Crystal record: Zn3STe2 (I4/mmm)

Zn3STe2 was built from Pb3STe2 (I4/mmm; itself made from PbTe by substitution) by replacing Pb by Zn.

The geometry is from PBEsol (VASP, 450 eV cutoff) under symmetry constraints. Values from the machine-learned potential PET-MAD-S 1.6 follow a separate relaxation.

Computing times, on virtual CPUs of a shared server
Method | k-points | One run
PBEsol (VASP) | 10×10×10 | 2.8 min on 1 CPU
PET-MAD-S 1.6 | n/a | under 1 s on 1 CPU
One run is the wall time to compute the 6-atom cell from scratch, at fixed geometry with those k-points, plus any analysis of its bands, orbitals and charges, which differs between methods.

A machine-learned potential finds that this structure, once disturbed, distorts and gains at least 135 meV per atom. The density of states is a broadened average over interpolated bands, and can be 20% or more from the value at the Fermi level itself. The formation energy's elemental references include the S8 molecule.

The crystal is tetragonal (I4/mmm). Its primitive cell in POSCAR format:
Zn3STe2
1.0
0 -2.73 -2.73
0 -2.73 2.73
-8.4506 0 -2.73
S Te Zn
1 2 3
Direct
0 0 0
0.6624 0.3376 0.6752
0.3376 0.6624 0.3248
0.5 0.5 0
0.8581 0.1419 0.2839
0.1419 0.8581 0.7161

At 0 K, PET-MAD-S 1.6 finds it unstable, with imaginary vibration at the zone centre (down to 132i cm⁻¹).

Formation energy (eV/atom): PBEsol gives −0.235, PET-MAD-S 1.6 gives −0.367
Volume per atom (Å³): PBEsol gives 20.99, PET-MAD-S 1.6 gives 21.93
Bulk modulus (GPa): PET-MAD-S 1.6 gives 43
Density of states at E_F (states/eV per atom): PBEsol gives 0.26

It has no band gap in PBEsol.